Relaxed structures: Mg3Ni8Sn

One point defect at a time was put into Mg3Ni8Sn: Mg vacancy (next to 4 Mg and 12 Ni); Ni vacancy (site 3 of 4). The perfect cell has 36 atoms. Its lattice was held, and the atoms relaxed.

Mg3Ni8Sn (Cm), relaxed in r2SCAN:
{"group": "Cm", "cell": {"a": 8.289, "b": 4.786, "c": 8.313, "beta": 109.41}, "sites": [["Mg", "2a", 0.0004, 0, 0.0013], ["Mg", "2a", 0.0045, 0.5, 0.5136], ["Mg", "2a", 0.3767, 0.5, 0.63], ["Ni", "2a", 0.1899, 0.5, 0.0693], ["Ni", "2a", 0.1902, 0, 0.5707], ["Ni", "2a", 0.4392, 0, 0.8198], ["Ni", "2a", 0.4408, 0.5, 0.3205], ["Ni", "4b", 0.1899, 0.2491, 0.3205], ["Ni", "4b", 0.1902, 0.249, 0.8197], ["Sn", "2a", 0.3788, 0, 0.1364]]}

Mg3Ni8Sn (Cm), relaxed in PBEsol:
{"group": "Cm", "cell": {"a": 8.275, "b": 4.778, "c": 8.291, "beta": 109.43}, "sites": [["Mg", "2a", 0.1233, 0, 0.37], ["Mg", "2a", 0.4954, 0, 0.4861], ["Mg", "2a", 0.4997, 0.5, 0.999], ["Ni", "2a", 0.0593, 0, 0.6797], ["Ni", "2a", 0.0607, 0.5, 0.1801], ["Ni", "2a", 0.3098, 0.5, 0.4294], ["Ni", "2a", 0.3101, 0, 0.9307], ["Ni", "4b", 0.3097, 0.251, 0.1801], ["Ni", "4b", 0.3102, 0.251, 0.6797], ["Sn", "2a", 0.1212, 0.5, 0.8636]]}

A neutral Mg vacancy (next to 4 Mg and 12 Ni) in Mg3Ni8Sn (Cm), 36-atom cell, relaxed in r2SCAN:
35
Lattice="7.1784 -4.1444 0 0 8.2889 0 -2.3928 1.3815 7.8399" pbc="T T T"
Mg 4.79 0.003 0.014
Mg 0 8.283 0.014
Ni 2.39 1.4 0.549
Ni 0.022 5.513 0.527
Ni 4.768 5.519 0.549
Sn 0.027 2.764 1.1
Sn 4.745 2.786 1.101
Sn 2.405 6.883 1.1
Ni 4.791 -1.378 2.516
Ni 1.196 0.684 2.516
Ni 3.595 0.689 2.514
Ni 5.971 0.683 2.46
Ni 2.392 2.77 2.529
Ni 1.217 4.823 2.468
Ni 3.583 4.833 2.529
Ni 5.987 4.832 2.514
Ni 0.001 6.921 2.46
Mg 5.009 2.634 4.112
Mg -0.002 3.022 4.119
Mg 2.167 6.779 4.119
Ni 4.729 -0.034 4.472
Ni 0.001 0.066 4.472
Ni 2.444 4.115 4.483
Mg 4.785 -2.763 4.91
Mg 2.392 1.382 4.91
Ni 3.569 -0.704 6.416
Ni 4.741 1.349 6.441
Ni 0.001 1.406 6.416
Ni 3.609 3.442 6.412
Ni -1.191 7.653 6.441
Ni 1.191 -0.635 6.452
Ni -1.247 3.431 6.452
Ni 1.243 3.433 6.456
Ni 2.434 5.495 6.456
Mg -0.006 5.529 7.547

A neutral Mg vacancy (next to 4 Mg and 12 Ni) in Mg3Ni8Sn (Cm), 36-atom cell, relaxed in PBEsol:
35
Lattice="7.1665 -4.1376 0 0 8.2752 0 -2.3888 1.3792 7.8189" pbc="T T T"
Mg 4.782 0.003 0.012
Mg 0 8.27 0.012
Ni 2.386 1.396 0.547
Ni 0.019 5.506 0.527
Ni 4.762 5.511 0.547
Sn 0.029 2.761 1.096
Sn 4.737 2.782 1.096
Sn 2.401 6.87 1.096
Ni 5.978 -3.449 2.505
Ni 4.781 -1.376 2.507
Ni 1.193 0.685 2.507
Ni 3.587 0.685 2.505
Ni 5.96 0.683 2.456
Ni 2.39 2.765 2.518
Ni 1.215 4.815 2.462
Ni 3.578 4.823 2.518
Ni 0 6.91 2.456
Mg 5.009 2.625 4.105
Mg -0.002 3.027 4.111
Mg 2.155 6.763 4.111
Ni 4.721 -0.034 4.46
Ni 0.001 0.066 4.46
Ni 2.44 4.108 4.469
Mg 4.777 -2.758 4.895
Mg 2.388 1.38 4.895
Ni 3.564 -0.702 6.402
Ni 1.189 -0.636 6.436
Ni 4.734 1.349 6.425
Ni 0.001 1.402 6.402
Ni -1.243 3.426 6.436
Ni 1.24 3.428 6.439
Ni 3.602 3.437 6.398
Ni 2.429 5.488 6.439
Ni -1.19 7.639 6.425
Mg -0.006 5.52 7.518

A neutral Ni vacancy (site 3 of 4) in Mg3Ni8Sn (Cm), 36-atom cell, relaxed in r2SCAN:
35
Lattice="7.1784 -4.1444 0 0 8.2889 0 -2.3928 1.3815 7.8399" pbc="T T T"
Mg -0.001 0 0.015
Mg 4.785 0.001 0.015
Ni 2.391 1.398 0.543
Ni 4.77 5.519 0.543
Ni 0.057 5.493 0.575
Sn -0.004 2.771 1.074
Sn 4.763 2.776 1.053
Sn 2.384 6.907 1.074
Ni 4.775 -1.37 2.51
Ni 1.182 0.695 2.51
Ni 3.606 0.734 2.525
Ni 6.024 0.677 2.5
Ni 2.327 2.825 2.505
Ni 5.953 4.799 2.525
Ni 3.502 4.861 2.505
Ni 0.033 6.878 2.5
Mg 2.41 -1.352 4.033
Mg -0.016 2.733 4.033
Mg 4.8 2.754 4.029
Ni 4.806 0.012 4.473
Ni 2.414 4.132 4.467
Ni 0 8.265 4.473
Mg 2.394 1.393 4.94
Mg 0.009 5.521 4.937
Mg 4.777 5.519 4.94
Ni 1.203 -0.685 6.418
Ni 3.603 -0.69 6.433
Ni 0.006 1.369 6.433
Ni 4.792 1.368 6.434
Ni -1.198 3.445 6.418
Ni 1.2 3.456 6.412
Ni 3.594 3.451 6.447
Ni 2.392 5.522 6.412
Ni -1.182 7.599 6.434
Mg -0.003 5.528 7.826

A neutral Ni vacancy (site 3 of 4) in Mg3Ni8Sn (Cm), 36-atom cell, relaxed in PBEsol:
35
Lattice="7.1665 -4.1376 0 0 8.2752 0 -2.3888 1.3792 7.8189" pbc="T T T"
Mg 0 0 0.013
Mg 4.778 0 0.013
Ni 2.386 1.394 0.541
Ni 4.763 5.512 0.541
Ni 0.062 5.481 0.576
Sn -0.004 2.768 1.071
Sn 4.759 2.769 1.053
Sn 2.379 6.894 1.071
Ni 4.766 -1.368 2.501
Ni 1.179 0.694 2.501
Ni 3.599 0.733 2.516
Ni 6.014 0.674 2.494
Ni 2.322 2.821 2.495
Ni 5.942 4.792 2.516
Ni 3.496 4.854 2.495
Ni 0.034 6.867 2.494
Mg 2.404 -1.353 4.023
Mg -0.015 2.732 4.023
Mg 4.789 2.752 4.021
Ni 4.797 0.012 4.46
Ni 2.408 4.127 4.455
Ni -0.001 8.252 4.46
Mg 2.39 1.39 4.926
Mg 0.01 5.511 4.921
Mg 4.769 5.511 4.926
Ni 1.201 -0.685 6.402
Ni 3.597 -0.689 6.417
Ni 0.006 1.367 6.417
Ni 4.784 1.366 6.418
Ni -1.195 3.44 6.402
Ni 3.589 3.445 6.433
Ni 1.198 3.45 6.399
Ni 2.389 5.512 6.399
Ni -1.18 7.587 6.418
Mg -0.002 5.518 7.806
